Relaxed structures: WMo2

A uniaxial stress strained WMo2 along [0001]. Positive strain is tensile. Indices refer to the conventional cell of the ordered crystal (P-3m1). On the cubic axes of the simpler crystal in which Mo and W aren't told apart, [0001] is of the type <111>. The atoms and the rest of the lattice relaxed, so that the only stress is the imposed one.

WMo2 (P-3m1), -2.4% uniaxial strain along [0001], relaxed in PBEsol:
{"group": "P-3m1", "cell": {"a": 4.473, "c": 2.655}, "sites": [["Mo", "2d", "1/3", "2/3", 0.3357], ["W", "1a", 0, 0, 0]]}

WMo2 (P-3m1), -1.2% uniaxial strain along [0001], relaxed in PBEsol:
{"group": "P-3m1", "cell": {"a": 4.455, "c": 2.687}, "sites": [["Mo", "2d", "1/3", "2/3", 0.3354], ["W", "1a", 0, 0, 0]]}

WMo2 (P-3m1), +1.2% uniaxial strain along [0001], relaxed in PBEsol:
{"group": "P-3m1", "cell": {"a": 4.42, "c": 2.753}, "sites": [["Mo", "2d", "1/3", "2/3", 0.3348], ["W", "1a", 0, 0, 0]]}

WMo2 (P-3m1), +2.4% uniaxial strain along [0001], relaxed in PBEsol:
{"group": "P-3m1", "cell": {"a": 4.403, "c": 2.785}, "sites": [["Mo", "2d", "1/3", "2/3", 0.3347], ["W", "1a", 0, 0, 0]]}

WMo2 (P-3m1), +2.4% uniaxial strain along [0001], other dimensions held, relaxed in PBEsol:
{"group": "P-3m1", "cell": {"a": 4.438, "c": 2.785}, "sites": [["Mo", "2d", "1/3", "2/3", 0.3346], ["W", "1a", 0, 0, 0]]}
